Relaxed structures: Ba8Pt5

One point defect at a time was put into Ba8Pt5: Ba vacancy (4-fold site); Ba vacancy (9-fold site). The perfect cell has 26 atoms. Its lattice was held, and the atoms relaxed.

Ba8Pt5 (Amm2), relaxed in r2SCAN:
{"group": "Amm2", "cell": {"a": 4.496, "b": 23.106, "c": 8.778}, "sites": [["Ba", "2a", 0, 0, 0.0039], ["Ba", "2b", 0.5, 0, 0.6261], ["Ba", "4d", 0, 0.1037, 0.3578], ["Ba", "4d", 0, 0.227, 0.6255], ["Ba", "4e", 0.5, 0.1483, 0.9371], ["Pt", "2b", 0.5, 0, 0.2608], ["Pt", "4d", 0, 0.0936, 0.7384], ["Pt", "4e", 0.5, 0.2143, 0.3304]]}

Ba8Pt5 (Amm2), relaxed in PBEsol:
{"group": "Amm2", "cell": {"a": 4.402, "b": 22.685, "c": 8.607}, "sites": [["Ba", "2a", 0, 0, 0.0016], ["Ba", "2b", 0.5, 0, 0.6254], ["Ba", "4d", 0, 0.1035, 0.357], ["Ba", "4d", 0, 0.2267, 0.6246], ["Ba", "4e", 0.5, 0.1485, 0.941], ["Pt", "2b", 0.5, 0, 0.2597], ["Pt", "4d", 0, 0.0938, 0.7379], ["Pt", "4e", 0.5, 0.2138, 0.3307]]}

A neutral Ba vacancy (4-fold site) in Ba8Pt5 (Amm2), 26-atom cell, relaxed in r2SCAN:
{"group": "Imm2", "cell": {"a": 8.992, "b": 23.106, "c": 8.778}, "sites": [["Ba", "2b", 0, 0.5, 0.5229], ["Ba", "4c", 0.2392, 0, 0.6513], ["Ba", "4d", 0, 0.0954, 0.3356], ["Ba", "4d", 0, 0.2289, 0.6072], ["Ba", "4d", 0, 0.2735, 0.1272], ["Ba", "4d", 0, 0.3984, 0.8731], ["Ba", "8e", 0.2387, 0.1459, 0.9339], ["Pt", "4c", 0.2355, 0.5, 0.7901], ["Pt", "4d", 0, 0.1007, 0.7051], ["Pt", "4d", 0, 0.4067, 0.2562], ["Pt", "8e", 0.2499, 0.2856, 0.8215]]}

A neutral Ba vacancy (4-fold site) in Ba8Pt5 (Amm2), 26-atom cell, relaxed in PBEsol:
{"group": "Imm2", "cell": {"a": 8.803, "b": 22.685, "c": 8.607}, "sites": [["Ba", "2b", 0, 0.5, 0.5201], ["Ba", "4c", 0.2387, 0, 0.6502], ["Ba", "4d", 0, 0.096, 0.3357], ["Ba", "4d", 0, 0.2289, 0.6076], ["Ba", "4d", 0, 0.274, 0.1257], ["Ba", "4d", 0, 0.3986, 0.8717], ["Ba", "8e", 0.2391, 0.146, 0.9379], ["Pt", "4c", 0.236, 0.5, 0.787], ["Pt", "4d", 0, 0.1007, 0.7071], ["Pt", "4d", 0, 0.4068, 0.2543], ["Pt", "8e", 0.25, 0.2863, 0.8216]]}

A neutral Ba vacancy (9-fold site) in Ba8Pt5 (Amm2), 26-atom cell, relaxed in r2SCAN:
25
Lattice="0 0 8.7784 -8.9921 0 0 4.496 -11.553 4.3892" pbc="T T T"
Pt -6.585 -0.594 2.141
Pt -2.407 -0.594 2.141
Pt -6.704 -5.033 2.798
Pt -2.288 -5.033 2.798
Ba -4.496 -2.607 3.206
Ba 0 -2.507 3.155
Ba -2.214 -7.957 3.863
Ba 2.214 -7.957 3.863
Ba -4.496 -11.216 4.91
Ba 0 -5.064 5.55
Ba -4.496 -5.267 5.597
Pt -4.496 -2.106 6.464
Pt 0 -1.93 6.617
Pt -2.098 -6.452 7.248
Pt 2.098 -6.452 7.248
Ba 0 -9.142 7.461
Ba -6.74 -3.225 8.368
Ba -2.252 -3.225 8.368
Ba -4.496 -6.84 9.435
Ba -2.349 -11.432 9.814
Ba 2.349 -11.432 9.814
Ba 0 -6.266 9.805
Pt 0 -9.304 10.772
Pt -4.496 -9.424 11.203
Ba 0 -11.526 13.107

A neutral Ba vacancy (9-fold site) in Ba8Pt5 (Amm2), 26-atom cell, relaxed in PBEsol:
25
Lattice="0 0 8.6071 -8.8031 0 0 4.4015 -11.3423 4.3036" pbc="T T T"
Pt -6.432 -0.56 2.106
Pt -2.371 -0.56 2.106
Pt -6.555 -4.936 2.746
Pt -2.248 -4.936 2.746
Ba -4.402 -2.565 3.15
Ba 0 -2.448 3.093
Ba -2.161 -7.819 3.814
Ba 2.161 -7.819 3.814
Ba -4.402 -11.023 4.786
Ba 0 -4.952 5.423
Ba -4.402 -5.173 5.479
Pt -4.402 -2.074 6.334
Pt 0 -1.882 6.501
Pt -2.04 -6.352 7.104
Pt 2.04 -6.352 7.104
Ba 0 -8.995 7.302
Ba -6.595 -3.177 8.23
Ba -2.208 -3.177 8.23
Ba -4.402 -6.702 9.266
Ba -2.293 -11.222 9.61
Ba 2.293 -11.222 9.61
Ba 0 -6.154 9.606
Pt 0 -9.133 10.555
Pt -4.402 -9.261 10.971
Ba 0 -11.31 12.828
